Crystal record: LiCH3S3 (Pna21)

LiCH3S3 was derived from LiCH3O3 (Pna21) by replacing O by S.

Structure relaxed by r2SCAN+D3(BJ) in our DFT code. Also run on that structure: the hybrid HSE06@PBE (GPAW). Relaxed separately: PBE+D3(BJ) (our DFT code) and the machine-learned potential MACE-MPA-0+D3(BJ).

Computing times, on virtual CPUs of a shared Intel Xeon (Granite Rapids) server
Method | k-points | One run
r2SCAN+D3(BJ) (our DFT code) | 2×3×4 | 2.9 min on 2 CPUs
r2SCAN+D3(BJ) (VASP) | 2×3×4 | not given
PBE+D3(BJ) (our DFT code) | 2×3×4 | 2.8 min on 1 CPU
r2SCAN+D4 (our DFT code) | 2×3×4 | 1.8 min on 1 CPU
HSE06@PBE (GPAW) | 1×2×2 | not given
MACE-MPA-0+D3(BJ) | n/a | under 1 s on 1 CPU
One run is the wall time to compute the 32-atom cell from scratch, at fixed geometry with those k-points, plus any analysis of its bands, orbitals and charges, which differs between methods.

The formation energy's elemental references include diamond-cubic C and the S8 molecule.

data_LiCH3S3
_symmetry_space_group_name_H-M 'Pna21'
_symmetry_Int_Tables_number 33
_cell_length_a 11.958
_cell_length_b 8.033
_cell_length_c 5.998
_cell_angle_alpha 90
_cell_angle_beta 90
_cell_angle_gamma 90
loop_
_atom_site_label
_atom_site_fract_x
_atom_site_fract_y
_atom_site_fract_z
H1 0.0127 0.4363 0.8189
H2 0.0758 0.6329 0.0653
H3 0.2748 0.1003 0.1561
Li1 0.075 0.0797 0.7545
C1 0.2048 0.0757 0.2679
S1 0.0777 0.1061 0.1557
S2 0.2387 0.0168 0.5254
S3 0.0344 0.3628 0.6213

Li has 4 S at 2.42 to 2.46 Å.

At 0 K, MACE-MPA-0+D3(BJ) finds a vibration that is very soft or unstable.

Method | Band gap (eV) | Formation energy (eV/atom) | Volume per atom (Å³) | Harmonic-mean hole mass (m_e)
r2SCAN+D3(BJ) | 2.72 | −0.301 | 18.01 | n/a
HSE06@PBE | 3.63 | n/a | n/a | n/a
PBE+D3(BJ) | 2.41 | −0.274 | 17.71 | 2.57
MACE-MPA-0+D3(BJ) | n/a | −0.325 | 17.14 | n/a

In r2SCAN+D3(BJ) the gap is indirect; the valence edge is mainly S p; the conduction edge is mainly C p and S p.